Relaxed structures: GeSb2S4

One point defect at a time was put into a sheet of GeSb2S4: Ge vacancy; S-on-Sb antisite (site 2 of 2). The perfect cell has 28 atoms. Its lattice was held, and the atoms relaxed.

A neutral Ge vacancy in a sheet of GeSb2S4, 28-atom cell, relaxed in rev-vdW-DF2 (VASP):
27
Lattice="7.6818 0 0 -3.8409 6.6526 0 0 0 22.8024" pbc="T T F"
S 3.838 0.022 6.4
S -1.923 3.35 6.38
S 1.918 3.348 6.38
S 3.838 6.648 6.386
Sb 3.838 4.456 7.82
Sb 1.926 1.121 7.886
Sb 5.751 1.12 7.886
Sb -0.004 4.457 7.859
S -0.003 2.247 9.746
S 3.838 2.199 9.695
S -1.916 5.57 9.698
S 1.911 5.571 9.698
Sb 3.838 0.028 11.492
Sb -0.003 0.032 11.553
Sb -1.907 3.339 11.589
Sb 1.901 3.339 11.588
S 1.911 1.132 13.034
S 5.765 1.131 13.034
S -0.003 4.414 13.036
S 3.838 4.492 13.109
Ge -2.118 5.529 15.247
Ge 2.114 5.529 15.247
S 1.908 3.183 16.145
S 5.77 3.183 16.145
Ge 3.839 2.255 16.291
S 3.839 6.479 16.417
S 3.839 0.054 16.498

A neutral S-on-Sb antisite (site 2 of 2) in a sheet of GeSb2S4, 28-atom cell, spin-polarized, relaxed in rev-vdW-DF2 (VASP):
28
Lattice="7.6818 0 0 -3.8409 6.6526 0 0 0 22.8024" pbc="T T F"
S 0.924 6.118 6.112
S 0.217 0.222 6.523
S 1.835 3.027 6.525
S 5.708 3.353 6.52
S 1.829 1.161 7.428
Sb 5.794 1.024 7.817
Sb 0.088 4.448 7.822
Sb 3.912 4.391 8.163
S 3.774 2.31 9.767
S -2.036 5.551 9.771
S -0.084 2.266 9.878
S 1.853 5.578 9.903
Sb 5.721 3.348 11.404
Sb 7.623 0.01 11.603
Sb 1.877 3.367 11.593
Sb 3.792 0.025 11.756
S 5.661 1.128 13.135
S -0.07 4.507 13.131
S 3.744 4.489 13.127
S 1.851 1.144 13.204
Ge -0.075 2.254 15.296
Ge 3.751 2.254 15.273
Ge -2.004 5.595 15.271
Ge 1.844 5.582 15.253
S 3.746 0.05 16.456
S 7.602 0.062 16.47
S 1.823 3.355 16.47
S 5.685 3.364 16.466
